Relaxed structures: Mg3Ga2O6

In Mg3Ga2O6, every Ga atom was replaced by Al, Sc or Y. Each began in the structure of Mg3Ga2O6, and the atoms and the lattice relaxed within its symmetry.

Mg3Ga2O6 (R3m), relaxed in HSE06 (VASP):
{"group": "R3m", "cell": {"a": 3.215, "c": 40.717}, "sites": [["Ga", "3a", 0, 0, 0.0015], ["Ga", "3a", 0, 0, 0.1363], ["Mg", "3a", 0, 0, 0.2631], ["Mg", "3a", 0, 0, 0.7399], ["Mg", "3a", 0, 0, 0.8658], ["O", "3a", 0, 0, 0.088], ["O", "3a", 0, 0, 0.1848], ["O", "3a", 0, 0, 0.3116], ["O", "3a", 0, 0, 0.6916], ["O", "3a", 0, 0, 0.8032], ["O", "3a", 0, 0, 0.9141]]}

Mg3Ga2O6 (R3m), relaxed in PBEsol (VASP):
{"group": "R3m", "cell": {"a": 3.228, "c": 40.689}, "sites": [["Ga", "3a", 0, 0, 0.0015], ["Ga", "3a", 0, 0, 0.1363], ["Mg", "3a", 0, 0, 0.263], ["Mg", "3a", 0, 0, 0.7401], ["Mg", "3a", 0, 0, 0.8656], ["O", "3a", 0, 0, 0.088], ["O", "3a", 0, 0, 0.1848], ["O", "3a", 0, 0, 0.3116], ["O", "3a", 0, 0, 0.6917], ["O", "3a", 0, 0, 0.8032], ["O", "3a", 0, 0, 0.9141]]}

Mg3Al2O6 (R3m), relaxed in HSE06 (VASP):
{"group": "R3m", "cell": {"a": 3.135, "c": 40.365}, "sites": [["Al", "3a", 0, 0, 0.0021], ["Al", "3a", 0, 0, 0.136], ["Mg", "3a", 0, 0, 0.264], ["Mg", "3a", 0, 0, 0.7403], ["Mg", "3a", 0, 0, 0.8651], ["O", "3a", 0, 0, 0.0893], ["O", "3a", 0, 0, 0.1826], ["O", "3a", 0, 0, 0.3128], ["O", "3a", 0, 0, 0.6914], ["O", "3a", 0, 0, 0.8026], ["O", "3a", 0, 0, 0.9138]]}

Mg3Sc2O6 (R3m), relaxed in PBEsol (VASP):
{"group": "R3m", "cell": {"a": 3.347, "c": 41.193}, "sites": [["Mg", "3a", 0, 0, 0.2621], ["Mg", "3a", 0, 0, 0.7385], ["Mg", "3a", 0, 0, 0.8675], ["O", "3a", 0, 0, 0.0862], ["O", "3a", 0, 0, 0.188], ["O", "3a", 0, 0, 0.3099], ["O", "3a", 0, 0, 0.6913], ["O", "3a", 0, 0, 0.8044], ["O", "3a", 0, 0, 0.9152], ["Sc", "3a", 0, 0, 0.0001], ["Sc", "3a", 0, 0, 0.1368]]}

Mg3Y2O6 (R3m), relaxed in PBEsol (VASP):
{"group": "R3m", "cell": {"a": 3.534, "c": 41.352}, "sites": [["Mg", "3a", 0, 0, 0.2586], ["Mg", "3a", 0, 0, 0.7358], ["Mg", "3a", 0, 0, 0.8692], ["O", "3a", 0, 0, 0.0848], ["O", "3a", 0, 0, 0.1935], ["O", "3a", 0, 0, 0.3062], ["O", "3a", 0, 0, 0.6898], ["O", "3a", 0, 0, 0.8113], ["O", "3a", 0, 0, 0.9164], ["Y", "3a", 0, 0, 0.1385], ["Y", "3a", 0, 0, 0.9959]]}

Mg3Sc2O6 (R3m), held on the lattice of Mg3Ga2O6, relaxed in HSE06 (VASP):
{"group": "R3m", "cell": {"a": 3.215, "c": 40.718}, "sites": [["Mg", "3a", 0, 0, 0.2619], ["Mg", "3a", 0, 0, 0.7382], ["Mg", "3a", 0, 0, 0.8679], ["O", "3a", 0, 0, 0.0862], ["O", "3a", 0, 0, 0.1882], ["O", "3a", 0, 0, 0.309], ["O", "3a", 0, 0, 0.6917], ["O", "3a", 0, 0, 0.805], ["O", "3a", 0, 0, 0.915], ["Sc", "3a", 0, 0, 0.1369], ["Sc", "3a", 0, 0, 0.9999]]}

Mg3Sc2O6 (R3m), held on the lattice of Mg3Ga2O6, relaxed in PBEsol (VASP):
{"group": "R3m", "cell": {"a": 3.228, "c": 40.689}, "sites": [["Mg", "3a", 0, 0, 0.2619], ["Mg", "3a", 0, 0, 0.7383], ["Mg", "3a", 0, 0, 0.8677], ["O", "3a", 0, 0, 0.0863], ["O", "3a", 0, 0, 0.1881], ["O", "3a", 0, 0, 0.3092], ["O", "3a", 0, 0, 0.6916], ["O", "3a", 0, 0, 0.805], ["O", "3a", 0, 0, 0.9151], ["Sc", "3a", 0, 0, 0.1368], ["Sc", "3a", 0, 0, 0.9999]]}

Mg3Sc2O6 (R3m), held on the lattice of Mg3Ga2O6, relaxed in r2SCAN (VASP):
{"group": "R3m", "cell": {"a": 3.219, "c": 40.636}, "sites": [["Mg", "3a", 0, 0, 0.2616], ["Mg", "3a", 0, 0, 0.7382], ["Mg", "3a", 0, 0, 0.8679], ["O", "3a", 0, 0, 0.0862], ["O", "3a", 0, 0, 0.1885], ["O", "3a", 0, 0, 0.3088], ["O", "3a", 0, 0, 0.6917], ["O", "3a", 0, 0, 0.8054], ["O", "3a", 0, 0, 0.915], ["Sc", "3a", 0, 0, 0.1369], ["Sc", "3a", 0, 0, 0.9997]]}
